Relaxed structures: Zr3PdAu2Zn3

Films of Zr3PdAu2Zn3 with (10-10) faces were cut to different thicknesses. Each has the bulk's composition, and bare surfaces. Indices refer to the conventional cell of the ordered crystal (P-62m). The in-plane lattice was held at the bulk's, and all atoms relaxed.

The (10-10) surface of Zr3PdAu2Zn3 (P-62m), 6.4 Å film, relaxed in PBEsol:
9
Lattice="7.4339 0 0 0 3.2492 0 0 0 17.8468" pbc="T T F"
Zr 2.313 0 6.644
Au 7.388 1.625 6.746
Zn 4.755 1.625 7.091
Pd 3.724 0 8.923
Zr 6.588 0 8.923
Zn 1.663 1.625 8.923
Zn 4.755 1.625 10.756
Au 7.388 1.625 11.101
Zr 2.313 0 11.203

The (10-10) surface of Zr3PdAu2Zn3 (P-62m), 12.9 Å film, relaxed in PBEsol:
18
Lattice="7.4339 0 0 0 3.2492 0 0 0 24.2847" pbc="T T F"
Zr 2.346 0 6.704
Au 7.42 1.625 6.715
Zn 4.765 1.625 7.074
Zr 6.533 0 8.843
Pd 3.717 0 8.988
Zn 1.637 1.625 8.974
Zn 4.761 1.625 10.734
Au 7.417 1.625 11.038
Zr 2.29 0 11.395
Zr 6.007 0 12.889
Au 3.7 1.625 13.247
Zn 1.044 1.625 13.551
Pd 0 0 15.296
Zn 5.354 1.625 15.311
Zr 2.816 0 15.441
Zn 1.048 1.625 17.211
Zr 6.063 0 17.581
Au 3.703 1.625 17.57

The (10-10) surface of Zr3PdAu2Zn3 (P-62m), 19.3 Å film, relaxed in PBEsol:
27
Lattice="7.4339 0 0 0 3.2492 0 0 0 30.7227" pbc="T T F"
Zr 2.334 0 6.698
Au 7.41 1.625 6.715
Zn 4.758 1.625 7.079
Zr 6.537 0 8.852
Pd 3.71 0 8.988
Zn 1.629 1.625 8.969
Zn 4.777 1.625 10.732
Au 7.423 1.625 11.05
Zr 2.298 0 11.385
Zr 6.037 0 12.932
Au 3.722 1.625 13.223
Zn 1.033 1.625 13.561
Pd 0.008 0 15.361
Zr 2.799 0 15.361
Zn 5.363 1.625 15.361
Zn 1.033 1.625 17.161
Au 3.722 1.625 17.5
Zr 6.037 0 17.79
Zr 2.298 0 19.338
Au 7.423 1.625 19.672
Zn 4.777 1.625 19.991
Pd 3.71 0 21.735
Zn 1.629 1.625 21.754
Zr 6.537 0 21.871
Zn 4.758 1.625 23.644
Zr 2.334 0 24.024
Au 7.41 1.625 24.008
